HfSn4Se9Te (P3m1)

This crystal was built from HfPt4Se9Te (P3m1; itself made from PtSe2 by substitution) by replacing Pt by Sn.

We optimised the atoms and lattice with plane-wave r2SCAN+rVV10 in our DFT code, keeping the symmetry. For comparison we relaxed it with rVV10 (our DFT code) and BEEF-vdW (VASP).

Computing times, on virtual CPUs of a shared AMD EPYC server
Method | k-points | One run
r2SCAN+rVV10 (our DFT code) | 9×9×1 | 61 s on 2 CPUs
rVV10 (our DFT code) | 9×9×1 | 62 s on 1 CPU
BEEF-vdW (VASP) | 9×9×1 | not given
r2SCAN (our DFT code) | 9×9×1 | 77 s on 1 CPU
HSE06 (our DFT code) | 9×9×1 | 1.8 min on 8 CPUs
One run is the wall time to compute the 15-atom cell from scratch, at fixed geometry with those k-points, plus any analysis of its bands, orbitals and charges, which differs between methods.

BEEF-vdW is a GGA with nonlocal correlation for dispersion forces, fitted with surface chemistry in mind. The density of states is a broadened average over interpolated bands, and can be 20% or more from the value at the Fermi level itself.

The crystal is trigonal (P3m1). Its primitive cell in fractional coordinates:
a, b, c = 3.831, 3.831, 31.454 Å; α, β, γ = 90°, 90°, 120°
Se 0.6667 0.3333 0.1497
Se 0.3333 0.6667 0.0519
Se 0.6667 0.3333 0.3475
Se 0.3333 0.6667 0.2498
Se 0.6667 0.3333 0.546
Se 0.3333 0.6667 0.4477
Se 0.6667 0.3333 0.7538
Se 0.6667 0.3333 0.9518
Se 0.3333 0.6667 0.854
Te 0.3333 0.6667 0.6517
Hf 0 0 0.5929
Sn 0 0 0.0019
Sn 0 0 0.1997
Sn 0 0 0.3975
Sn 0 0 0.8041

At 0 K, r2SCAN+rVV10 finds no imaginary vibration at the zone centre.

Formation energy (eV/atom): r2SCAN+rVV10 gives −0.606, rVV10 gives −0.445, BEEF-vdW gives −0.480
Volume per atom (Å³): r2SCAN+rVV10 gives 26.65, rVV10 gives 27.39, BEEF-vdW gives 29.78
Bulk modulus (GPa): rVV10 gives 34
Density of states within 0.4 eV of E_F (states/eV per atom): r2SCAN+rVV10 gives 0.08, rVV10 gives 0.16, BEEF-vdW gives 0.12
Shear modulus (GPa): rVV10 gives 17
Highest phonon at Γ (cm⁻¹): r2SCAN+rVV10 gives 258, rVV10 gives 231

It has no band gap in r2SCAN+rVV10, and the states at the Fermi level are mainly Se p and Sn s.